Relaxed structures: VCoGe

The crystal structure of VCoGe was changed from P4/nmm to P63mc or F-43m. The composition was held, and the atoms and the lattice relaxed within each structure's symmetry.

VCoGe (P4/nmm), relaxed in LDA (GPAW):
{"group": "P4/nmm", "origin": 2, "cell": {"a": 3.949, "c": 5.293}, "sites": [["Co", "2c", 0.25, 0.25, 0.2199], ["Ge", "2b", 0.25, 0.75, 0.5], ["V", "2a", 0.25, 0.75, 0]]}

VCoGe (P4/nmm), relaxed in rMS-RPBEl (VASP):
{"group": "P4/nmm", "origin": 2, "cell": {"a": 4.013, "c": 5.361}, "sites": [["Co", "2c", 0.25, 0.25, 0.2195], ["Ge", "2b", 0.25, 0.75, 0.5], ["V", "2a", 0.25, 0.75, 0]]}

VCoGe (P4/nmm), relaxed in WC (SIESTA):
{"group": "P4/nmm", "origin": 2, "cell": {"a": 4.004, "c": 5.345}, "sites": [["Co", "2c", 0.25, 0.25, 0.2179], ["Ge", "2b", 0.25, 0.75, 0.5], ["V", "2a", 0.25, 0.75, 0]]}

VCoGe (P63mc), relaxed in r2SCAN (VASP):
{"group": "P6_3mc", "cell": {"a": 3.91, "c": 5.876}, "sites": [["Co", "2b", "1/3", "2/3", 0.1464], ["Ge", "2b", "1/3", "2/3", 0.751], ["V", "2a", 0, 0, 0.0023]]}

VCoGe (P63mc), relaxed in rMS-RPBEl (VASP):
{"group": "P6_3mc", "cell": {"a": 3.938, "c": 5.731}, "sites": [["Co", "2b", "1/3", "2/3", 0.1558], ["Ge", "2b", "1/3", "2/3", 0.7471], ["V", "2a", 0, 0, 0.4967]]}

VCoGe (F-43m), relaxed in LDA (GPAW):
{"group": "F-43m", "cell": {"a": 5.404}, "sites": [["Co", "4c", 0.25, 0.25, 0.25], ["Ge", "4b", 0, 0, 0.5], ["V", "4a", 0, 0, 0]]}

VCoGe (F-43m), relaxed in rMS-RPBEl (VASP):
{"group": "F-43m", "cell": {"a": 5.474}, "sites": [["Co", "4c", 0.25, 0.25, 0.25], ["Ge", "4b", 0, 0, 0.5], ["V", "4a", 0, 0, 0]]}

VCoGe (F-43m), relaxed in WC (SIESTA):
{"group": "F-43m", "cell": {"a": 5.47}, "sites": [["Co", "4c", 0.25, 0.25, 0.25], ["Ge", "4b", 0, 0, 0.5], ["V", "4a", 0, 0, 0]]}
